Relaxed structures: Mg2Gd

In Mg2Gd, every Mg atom was replaced by Ni, Zn or Cd. Each began in the structure of Mg2Gd, and the atoms and the lattice relaxed within its symmetry.

Mg2Gd (Fd-3m), spin-polarized, relaxed in PBEsol (VASP):
{"group": "Fd-3m", "origin": 2, "cell": {"a": 8.507}, "sites": [["Gd", "8a", 0.125, 0.125, 0.125], ["Mg", "16d", 0, 0, 0.5]]}

Zn2Gd (Fd-3m), spin-polarized, not the ground state, relaxed in PBEsol (VASP):
{"group": "Fd-3m", "origin": 2, "cell": {"a": 7.634}, "sites": [["Gd", "8a", 0.125, 0.125, 0.125], ["Zn", "16d", 0, 0, 0.5]]}

Cd2Gd (Fd-3m), held on the lattice of Mg2Gd, spin-polarized, relaxed in PBEsol (VASP):
{"group": "Fd-3m", "origin": 2, "cell": {"a": 8.507}, "sites": [["Cd", "16d", 0, 0, 0.5], ["Gd", "8a", 0.125, 0.125, 0.125]]}
